Relaxed structures: PtAgCu3

Biaxial strain was applied to PtAgCu3 in the (11-20) plane. Positive strain is tensile. The atoms and the rest of the lattice relaxed, so that the only stress is the imposed one.

PtAgCu3 (R3m), +2.4% biaxial strain in the (11-20) plane, relaxed in PBE (VASP):
{"group": "Cm", "cell": {"a": 4.849, "b": 2.69, "c": 11.239, "beta": 98.27}, "sites": [["Ag", "2a", 0.3996, 0, 0.1984], ["Cu", "2a", 0.1016, 0.5, 0.8036], ["Cu", "2a", 0.3038, 0.5, 0.407], ["Cu", "2a", 0.4924, 0.5, 0.9861], ["Pt", "2a", 0.2026, 0, 0.6048]]}

PtAgCu3 (R3m), +3.6% biaxial strain in the (11-20) plane, other dimensions held, relaxed in PBE (VASP):
{"group": "Cm", "cell": {"a": 4.906, "b": 2.734, "c": 11.371, "beta": 98.27}, "sites": [["Ag", "2a", 0.4, 0, 0.1993], ["Cu", "2a", 0.1008, 0.5, 0.8022], ["Cu", "2a", 0.3048, 0.5, 0.4091], ["Cu", "2a", 0.4917, 0.5, 0.9844], ["Pt", "2a", 0.2027, 0, 0.605]]}
